Crystal record: Ti3Nb2Zn (Cmmm)

Ti3Nb2Zn was derived from Ti3Mo2Zn (Cmmm) by replacing Mo by Nb.

How was it computed?
The geometry is from r2SCAN (our DFT code, 500 eV cutoff) under symmetry constraints. Values from PBEsol (our DFT code) follow a separate relaxation.

Computing times, on virtual CPUs of a shared AMD EPYC server
Method | k-points | One run
r2SCAN (our DFT code) | 9×9×11 | 83 s on 1 CPU
PBEsol (our DFT code) | 9×9×11 | 48 s on 1 CPU
rSCAN (VASP) | 9×9×11 | not given
HSE06 (our DFT code) | 7×7×9 | 73 s on 6 CPUs
One run is the wall time to compute the 6-atom cell from scratch, at fixed geometry with those k-points, plus any analysis of its bands, orbitals and charges, which differs between methods.

The plasma energy is the unscreened one, from the bands' slopes on the Fermi surface, which was sampled on a fine grid of its own, and not on the k-mesh. It is not the plasmon's energy, which is shifted by transitions between bands. Among metals that have been measured, Drude fits to optical data mostly come within 10% of such values for simple and noble metals. They are up to about 40% lower for transition metals and their compounds, and lower still for strongly correlated ones. The mean over directions is a root mean square. The product ρλ of resistivity and mean free path follows from the Fermi surface alone, which was sampled on a fine grid of its own, and not on the k-mesh. It assumes one mean free path λ for all electrons, and gives neither ρ nor λ by itself. The smaller it is, the less resistivity a thin film's or wire's surfaces add. As a guide to real films it is rough: among metals that have been measured, fits to resistivity against thickness match it for some, and are larger for most, at times tenfold. The mean over directions is a harmonic one.

Where are the atoms?
Orthorhombic, Cmmm (No. 65), with a = 4.567 Å, b = 13.033 Å, c = 3.362 Å
Ti 2a (0, 0, 0), 4i (0, 0.3283, 0)
Zn 2c (0, 1/2, 1/2)
Nb 4j (0, 0.1593, 1/2)

What does the calculation predict?
Property | r2SCAN | PBEsol
Formation energy (eV/atom) | −0.028 | −0.042
Volume per atom (Å³) | 16.67 | 16.18
Drude plasma energy (mean over directions), in eV | 4.32 | 4.49
Resistivity times mean free path, ρλ (mean over directions), in 10⁻¹⁶ Ω m² | 8.79 | 8.31

It has no band gap in r2SCAN, and the states at the Fermi level are mainly Ti d and Nb d. It has none in HSE06 either.

What is known of its stability?
At 0 K, PBEsol finds no imaginary vibration in a supercell of 216 atoms.